Relaxed structures: ZnTe

In ZnTe, one Te atom in 12 was replaced by Se or Br. All runs used one cell of 24 atoms, in which the atoms and the lattice relaxed.

Se substituting for Te in ZnTe (P6422), 1 in 12, relaxed in r2SCAN:
{"group": "C222", "cell": {"a": 8.571, "b": 14.758, "c": 9.662}, "sites": [["Se", "2a", 0, 0, 0], ["Te", "2b", 0, 0.5, 0], ["Te", "4k", 0.25, 0.25, 0.0009], ["Te", "8l", 0.1242, 0.1241, 0.3306], ["Te", "8l", 0.1291, 0.3762, 0.6676], ["Zn", "2c", 0, 0.5, 0.5], ["Zn", "2d", 0, 0, 0.5], ["Zn", "4k", 0.25, 0.25, 0.4994], ["Zn", "8l", 0.1212, 0.1191, 0.842], ["Zn", "8l", 0.1225, 0.3743, 0.1686]]}

Se substituting for Te in ZnTe (P6422), 1 in 12, relaxed in PBEsol:
{"group": "C222", "cell": {"a": 8.504, "b": 14.641, "c": 9.516}, "sites": [["Se", "2a", 0, 0, 0], ["Te", "2b", 0, 0.5, 0], ["Te", "4k", 0.25, 0.25, 0.0008], ["Te", "8l", 0.1241, 0.1242, 0.3305], ["Te", "8l", 0.1298, 0.3764, 0.6676], ["Zn", "2c", 0, 0.5, 0.5], ["Zn", "2d", 0, 0, 0.5], ["Zn", "4k", 0.25, 0.25, 0.4991], ["Zn", "8l", 0.1215, 0.1188, 0.8424], ["Zn", "8l", 0.122, 0.3741, 0.1689]]}

Br substituting for Te in ZnTe (P6422), 1 in 12, relaxed in r2SCAN:
{"group": "C222", "cell": {"a": 8.558, "b": 14.778, "c": 9.883}, "sites": [["Br", "2a", 0, 0, 0], ["Te", "2b", 0, 0.5, 0], ["Te", "4k", 0.25, 0.25, 0.0031], ["Te", "8l", 0.1248, 0.3735, 0.665], ["Te", "8l", 0.1276, 0.1219, 0.3305], ["Zn", "2c", 0, 0.5, 0.5], ["Zn", "2d", 0, 0, 0.5], ["Zn", "4k", 0.25, 0.25, 0.4944], ["Zn", "8l", 0.1209, 0.138, 0.8238], ["Zn", "8l", 0.1214, 0.3761, 0.1668]]}

Br substituting for Te in ZnTe (P6422), 1 in 12, relaxed in PBEsol:
{"group": "C222", "cell": {"a": 8.532, "b": 14.6, "c": 9.712}, "sites": [["Br", "2a", 0, 0, 0], ["Te", "2b", 0, 0.5, 0], ["Te", "4k", 0.25, 0.25, 0.0033], ["Te", "8l", 0.1263, 0.3737, 0.6651], ["Te", "8l", 0.129, 0.1216, 0.3304], ["Zn", "2c", 0, 0.5, 0.5], ["Zn", "2d", 0, 0, 0.5], ["Zn", "4k", 0.25, 0.25, 0.4942], ["Zn", "8l", 0.119, 0.1365, 0.8251], ["Zn", "8l", 0.1197, 0.3752, 0.1677]]}
